Relaxed structures: Sr3WS6

In Sr3WS6, every W atom was replaced by Mo or Te. Each began in the structure of Sr3WS6, and the atoms and the lattice relaxed within its symmetry.

Sr3WS6 (C2/m), unstable to distortion according to a learned potential, relaxed in HSE06 (VASP):
{"group": "C2/m", "cell": {"a": 11.92, "b": 7.066, "c": 7.197, "beta": 122.42}, "sites": [["S", "4i", 0.2156, 0.5, 0.8289], ["S", "8j", 0.068, 0.2641, 0.346], ["Sr", "2a", 0, 0, 0], ["Sr", "4i", 0.2426, 0, 0.7163], ["W", "2d", 0, 0.5, 0.5]]}

Sr3MoS6 (C2/m), unstable to distortion according to a learned potential, relaxed in PBEsol (VASP):
{"group": "C2/m", "cell": {"a": 11.608, "b": 6.848, "c": 7.245, "beta": 121.45}, "sites": [["Mo", "2d", 0, 0.5, 0.5], ["S", "4i", 0.2163, 0.5, 0.8295], ["S", "8j", 0.0732, 0.2584, 0.3492], ["Sr", "2a", 0, 0, 0], ["Sr", "4i", 0.2355, 0, 0.7207]]}

Sr3TeS6 (C2/m), unstable to distortion according to a learned potential, relaxed in PBEsol (VASP):
{"group": "C2/m", "cell": {"a": 11.913, "b": 6.993, "c": 7.25, "beta": 120.36}, "sites": [["S", "4i", 0.2235, 0.5, 0.8319], ["S", "8j", 0.076, 0.2556, 0.347], ["Sr", "2a", 0, 0, 0], ["Sr", "4i", 0.2386, 0, 0.721], ["Te", "2d", 0, 0.5, 0.5]]}

Sr3TeS6 (C2/m), unstable to distortion according to a learned potential, relaxed in r2SCAN (VASP):
{"group": "C2/m", "cell": {"a": 12.124, "b": 7.117, "c": 7.295, "beta": 121.48}, "sites": [["S", "4i", 0.2225, 0.5, 0.8328], ["S", "8j", 0.072, 0.2595, 0.3455], ["Sr", "2a", 0, 0, 0], ["Sr", "4i", 0.2414, 0, 0.7203], ["Te", "2d", 0, 0.5, 0.5]]}
